Relaxed structures: Ti6SnSb2

The outermost plane of Ti on both faces of a (10-10) film of Ti6SnSb2 was replaced by Zr, Hf or Ta. The film has 18 atoms in its cell. They relaxed, at the in-plane lattice that an earlier step gave it.

A (10-10) film of Ti6SnSb2, about 12 Å thick (on the ordered crystal's own axes), relaxed in PBEsol:
18
Lattice="3.7418 0 0 0 7.1658 0 0 0 24.2483" pbc="T T F"
Ti 0 1.995 6.84
Sb 1.871 7.004 6.846
Ti 1.871 4.294 7.206
Ti 1.871 1.764 8.858
Sn 0 3.709 9.033
Ti 0 6.561 9.022
Ti 1.871 4.577 10.671
Sb 1.871 0.109 11.034
Ti 0 2.233 11.571
Ti 0 5.816 12.677
Sb 1.871 3.692 13.214
Ti 1.871 0.995 13.577
Sn 0 0.126 15.215
Ti 0 2.978 15.226
Ti 1.871 5.347 15.39
Ti 1.871 0.711 17.043
Sb 1.871 3.421 17.402
Ti 0 5.577 17.409

A (10-10) film of Ti6SnSb2, about 12 Å thick (on the ordered crystal's own axes), relaxed in r2SCAN:
18
Lattice="3.7418 0 0 0 7.1658 0 0 0 24.2483" pbc="T T F"
Ti 0 1.981 6.76
Sb 1.871 6.993 6.77
Ti 1.871 4.272 7.102
Ti 1.871 1.76 8.823
Sn 0 3.725 8.971
Ti 0 6.585 8.984
Ti 1.871 4.567 10.656
Sb 1.871 0.113 11.021
Ti 0 2.25 11.55
Ti 0 5.833 12.699
Sb 1.871 3.696 13.227
Ti 1.871 0.984 13.592
Sn 0 0.142 15.277
Ti 0 3.002 15.265
Ti 1.871 5.343 15.426
Ti 1.871 0.689 17.146
Sb 1.871 3.41 17.478
Ti 0 5.564 17.488

A (10-10) film of Ti6SnSb2, about 12 Å thick (on the ordered crystal's own axes), with Zr for the outermost Ti, spin-polarized, relaxed in PBEsol:
18
Lattice="3.7418 0 0 0 7.1658 0 0 0 23.5678" pbc="T T F"
Zr 0 2.035 6.287
Sb 1.871 6.976 6.518
Ti 1.871 4.302 6.869
Ti 1.871 1.759 8.547
Sn 0 3.703 8.685
Ti 0 6.576 8.7
Ti 1.871 4.574 10.312
Sb 1.871 0.099 10.714
Ti 0 2.223 11.221
Ti 0 5.806 12.347
Sb 1.871 3.682 12.854
Ti 1.871 0.991 13.256
Sn 0 0.12 14.883
Ti 0 2.993 14.868
Ti 1.871 5.341 15.021
Ti 1.871 0.719 16.699
Sb 1.871 3.393 17.05
Zr 0 5.618 17.281

A (10-10) film of Ti6SnSb2, about 12 Å thick (on the ordered crystal's own axes), with Zr for the outermost Ti, spin-polarized, relaxed in r2SCAN (doubtful):
18
Lattice="3.7418 0 0 0 7.1658 0 0 0 23.5678" pbc="T T F"
Zr 0 2.008 6.201
Sb 1.871 6.963 6.452
Ti 1.871 4.248 6.709
Ti 1.871 1.757 8.53
Sn 0 3.737 8.592
Ti 0 6.621 8.68
Ti 1.871 4.565 10.28
Sb 1.871 0.1 10.722
Ti 0 2.246 11.172
Ti 0 5.829 12.396
Sb 1.871 3.683 12.846
Ti 1.871 0.982 13.287
Ti 0 3.038 14.888
Sn 0 0.154 14.976
Ti 1.871 5.34 15.037
Ti 1.871 0.666 16.859
Sb 1.871 3.38 17.116
Zr 0 5.591 17.367

A (10-10) film of Ti6SnSb2, about 12 Å thick (on the ordered crystal's own axes), with Hf for the outermost Ti, spin-polarized, relaxed in PBEsol:
18
Lattice="3.7418 0 0 0 7.1658 0 0 0 23.5678" pbc="T T F"
Hf 0 2.016 6.332
Sb 1.871 6.957 6.509
Ti 1.871 4.272 6.836
Ti 1.871 1.761 8.539
Sn 0 3.721 8.683
Ti 0 6.589 8.7
Ti 1.871 4.584 10.313
Sb 1.871 0.111 10.714
Ti 0 2.237 11.222
Ti 0 5.82 12.346
Sb 1.871 3.694 12.854
Ti 1.871 1.001 13.255
Sn 0 0.138 14.885
Ti 0 3.006 14.867
Ti 1.871 5.344 15.029
Ti 1.871 0.689 16.731
Sb 1.871 3.374 17.059
Hf 0 5.599 17.236

A (10-10) film of Ti6SnSb2, about 12 Å thick (on the ordered crystal's own axes), with Hf for the outermost Ti, spin-polarized, relaxed in r2SCAN (doubtful):
18
Lattice="3.7418 0 0 0 7.1658 0 0 0 23.5678" pbc="T T F"
Hf 0 1.978 6.263
Sb 1.871 6.945 6.436
Ti 1.871 4.214 6.673
Ti 1.871 1.761 8.532
Sn 0 3.759 8.584
Ti 0 6.642 8.678
Ti 1.871 4.575 10.277
Sb 1.871 0.111 10.726
Ti 0 2.26 11.169
Ti 0 5.843 12.399
Sb 1.871 3.694 12.842
Ti 1.871 0.992 13.291
Ti 0 3.059 14.889
Sn 0 0.176 14.984
Ti 1.871 5.344 15.036
Ti 1.871 0.632 16.894
Sb 1.871 3.362 17.132
Hf 0 5.561 17.305

A (10-10) film of Ti6SnSb2, about 12 Å thick (on the ordered crystal's own axes), with Ta for the outermost Ti, relaxed in PBEsol:
18
Lattice="3.7418 0 0 0 7.1658 0 0 0 23.5678" pbc="T T F"
Ta 0 1.991 6.486
Sb 1.871 6.954 6.47
Ti 1.871 4.183 6.756
Ti 1.871 1.766 8.482
Sn 0 3.753 8.677
Ti 0 6.595 8.705
Ti 1.871 4.601 10.327
Sb 1.871 0.139 10.692
Ti 0 2.265 11.235
Ti 0 5.848 12.333
Sb 1.871 3.722 12.876
Ti 1.871 1.018 13.241
Sn 0 0.17 14.891
Ti 0 3.012 14.863
Ti 1.871 5.349 15.086
Ti 1.871 0.6 16.812
Sb 1.871 3.371 17.097
Ta 0 5.574 17.081

A (10-10) film of Ti6SnSb2, about 12 Å thick (on the ordered crystal's own axes), with Ta for the outermost Ti, relaxed in r2SCAN:
18
Lattice="3.7418 0 0 0 7.1658 0 0 0 23.5678" pbc="T T F"
Ta 0 1.987 6.415
Sb 1.871 6.951 6.388
Ti 1.871 4.18 6.675
Ti 1.871 1.758 8.439
Sn 0 3.76 8.624
Ti 0 6.605 8.663
Ti 1.871 4.589 10.313
Sb 1.871 0.141 10.676
Ti 0 2.277 11.22
Ti 0 5.86 12.348
Sb 1.871 3.724 12.892
Ti 1.871 1.006 13.255
Sn 0 0.177 14.944
Ti 0 3.022 14.905
Ti 1.871 5.341 15.129
Ti 1.871 0.597 16.893
Sb 1.871 3.368 17.18
Ta 0 5.57 17.153
